Trigonal CoSb2Te4 from first principles

The starting structure is that of MnBi2Te4 (R-3m), with Bi replaced by Sb and Mn replaced by Co.

We optimised the atoms and lattice with plane-wave rev-vdW-DF2 in VASP, keeping the symmetry.

Computing times, on virtual CPUs of a shared server
Method | k-points | One run
rev-vdW-DF2 (VASP) | 10×10×10 | 5.7 min on 16 CPUs
One run is the wall time to compute the 7-atom cell from scratch, at fixed geometry with those k-points, plus any analysis of its bands, orbitals and charges, which differs between methods.

The density of states is a broadened average over interpolated bands, and can be 20% or more from the value at the Fermi level itself. The spins were started parallel, and another order may lie lower.

Trigonal, R-3m (No. 166, hexagonal axes), with a = 4.064 Å, c = 40.352 Å
Co 3a (0, 0, 0)
Sb 6c (0, 0, 0.4198)
Te 6c (0, 0, 0.1318), 6c (0, 0, 0.3024)

Formation energy (eV/atom): rev-vdW-DF2 gives −0.022
Spin moment per atom (μB): rev-vdW-DF2 gives 0.11
Volume per atom (Å³): rev-vdW-DF2 gives 27.48
Density of states at E_F (states/eV per atom): rev-vdW-DF2 gives 0.59

It has no band gap in rev-vdW-DF2, and the states at the Fermi level are mainly Co d and Te p.